Relaxed structures: LaIrSn

Films of LaIrSn with (10-10) faces were cut to different thicknesses. Each has the bulk's composition, and bare surfaces. Indices refer to the conventional cell of the ordered crystal (P-62m). The in-plane lattice was held at the bulk's, and all atoms relaxed.

LaIrSn (P-62m), relaxed in r2SCAN:
{"group": "P-62m", "cell": {"a": 7.514, "c": 4.243}, "sites": [["Ir", "1a", 0, 0, 0], ["Ir", "2d", "1/3", "2/3", 0.5], ["La", "3f", 0, 0.4167, 0], ["Sn", "3g", 0, 0.7544, 0.5]]}

LaIrSn (P-62m), relaxed in PBEsol:
{"group": "P-62m", "cell": {"a": 7.428, "c": 4.212}, "sites": [["Ir", "1a", 0, 0, 0], ["Ir", "2d", "1/3", "2/3", 0.5], ["La", "3f", 0, 0.4168, 0], ["Sn", "3g", 0, 0.7532, 0.5]]}

The (10-10) surface of LaIrSn (P-62m), 6.4 Å film, relaxed in r2SCAN:
9
Lattice="7.5142 0 0 0 4.2434 0 0 0 18.3593" pbc="T T F"
La 1.987 0 6.618
Ir 0.118 2.122 7.329
Sn 4.749 2.122 7.535
Ir 3.721 0 9.18
La 6.834 0 9.18
Sn 2.037 2.122 9.18
Sn 4.749 2.122 10.824
Ir 0.118 2.122 11.031
La 1.987 0 11.741

The (10-10) surface of LaIrSn (P-62m), 6.4 Å film, relaxed in PBEsol:
9
Lattice="7.4279 0 0 0 4.2116 0 0 0 18.3593" pbc="T T F"
La 1.957 0 6.64
Ir 0.104 2.106 7.339
Sn 4.697 2.106 7.524
Ir 3.703 0 9.18
La 6.763 0 9.18
Sn 2.014 2.106 9.18
Sn 4.697 2.106 10.835
Ir 0.104 2.106 11.021
La 1.957 0 11.719

The (10-10) surface of LaIrSn (P-62m), 12.9 Å film, relaxed in r2SCAN:
18
Lattice="7.5142 0 0 0 4.2434 0 0 0 24.7916" pbc="T T F"
La 2.02 0 6.598
Ir 0.103 2.122 7.285
Sn 4.69 2.122 7.386
Ir 3.737 0 9.145
La 6.847 0 9.104
Sn 1.97 2.122 9.221
Sn 4.704 2.122 10.697
Ir 0.015 2.122 11.314
La 2.212 0 11.896
La 5.969 0 12.896
Ir 3.772 2.122 13.478
Sn 0.947 2.122 14.095
Ir 7.494 0 15.646
Sn 5.727 2.122 15.571
La 3.09 0 15.688
Sn 0.933 2.122 17.406
Ir 3.86 2.122 17.506
La 5.777 0 18.194

The (10-10) surface of LaIrSn (P-62m), 12.9 Å film, relaxed in PBEsol:
18
Lattice="7.4279 0 0 0 4.2116 0 0 0 24.7916" pbc="T T F"
La 1.973 0 6.661
Ir 0.087 2.106 7.326
Sn 4.648 2.106 7.434
Ir 3.703 0 9.166
La 6.779 0 9.158
Sn 1.939 2.106 9.261
Sn 4.657 2.106 10.73
Ir 0.019 2.106 11.331
La 2.194 0 11.895
La 5.908 0 12.896
Ir 3.733 2.106 13.46
Sn 0.943 2.106 14.062
Sn 5.653 2.106 15.53
La 3.065 0 15.634
Ir 7.417 0 15.625
Sn 0.934 2.106 17.357
Ir 3.801 2.106 17.466
La 5.687 0 18.131

The (10-10) surface of LaIrSn (P-62m), 19.3 Å film, relaxed in r2SCAN:
27
Lattice="7.5142 0 0 0 4.2434 0 0 0 31.2239" pbc="T T F"
La 2.011 0 6.555
Ir 0.095 2.122 7.23
Sn 4.68 2.122 7.341
Ir 3.729 0 9.104
La 6.838 0 9.058
Sn 1.954 2.122 9.178
Sn 4.704 2.122 10.661
Ir 0.015 2.122 11.297
La 2.212 0 11.839
La 5.965 0 12.881
Ir 3.772 2.122 13.455
Sn 0.93 2.122 14.017
Ir 0.012 0 15.612
La 3.142 0 15.612
Sn 5.69 2.122 15.612
Sn 0.93 2.122 17.207
Ir 3.772 2.122 17.769
La 5.965 0 18.343
La 2.212 0 19.385
Ir 0.015 2.122 19.926
Sn 4.704 2.122 20.563
Sn 1.954 2.122 22.046
Ir 3.729 0 22.12
La 6.838 0 22.166
Sn 4.68 2.122 23.883
Ir 0.095 2.122 23.994
La 2.011 0 24.669

The (10-10) surface of LaIrSn (P-62m), 19.3 Å film, relaxed in PBEsol:
27
Lattice="7.4279 0 0 0 4.2116 0 0 0 31.2239" pbc="T T F"
La 1.961 0 6.657
Ir 0.076 2.106 7.312
Sn 4.635 2.106 7.43
Ir 3.692 0 9.164
La 6.767 0 9.15
Sn 1.922 2.106 9.258
Sn 4.654 2.106 10.729
Ir 0.011 2.106 11.343
La 2.192 0 11.88
La 5.9 0 12.917
Ir 3.737 2.106 13.475
Sn 0.933 2.106 14.025
Ir 0.018 0 15.612
La 3.111 0 15.612
Sn 5.62 2.106 15.612
Sn 0.933 2.106 17.199
Ir 3.737 2.106 17.749
La 5.9 0 18.307
La 2.192 0 19.344
Ir 0.011 2.106 19.881
Sn 4.654 2.106 20.495
Sn 1.922 2.106 21.966
Ir 3.692 0 22.06
La 6.767 0 22.074
Sn 4.635 2.106 23.794
Ir 0.076 2.106 23.912
La 1.961 0 24.567
